Relaxed structures from a DFT study of 2H-MoSe2 (P63/mmc) with N on 6.25% of the Se sites (2.0×10²¹ cm⁻³); bulk layered crystal, periodic array of neutral dopants, at the undoped r2SCAN+rVV10 lattice

They can include metastable forms, forms that only their symmetry keeps from distorting, and reference structures, such as a clean host or a free molecule. Many lattices were held, and may come from another functional.

A doped cell (Mo8NSe15), relaxed in r2SCAN+rVV10 on the undoped crystal's lattice:
{"group": "P3m1", "cell": {"a": 6.611, "c": 13.093}, "sites": [["Mo", "1a", 0, 0, 0.2558], ["Mo", "1b", "1/3", "2/3", 0.7485], ["Mo", "3d", 0.0246, 0.5123, 0.2539], ["Mo", "3d", 0.3332, 0.1666, 0.7475], ["N", "1b", "1/3", "2/3", 0.3239], ["Se", "1a", 0, 0, 0.6208], ["Se", "1a", 0, 0, 0.8748], ["Se", "1b", "1/3", "2/3", 0.1117], ["Se", "3d", 0.0012, 0.5006, 0.6211], ["Se", "3d", 0.3354, 0.1677, 0.1303], ["Se", "3d", 0.3361, 0.168, 0.3803], ["Se", "3d", 0.5005, 0.0011, 0.8746]]}
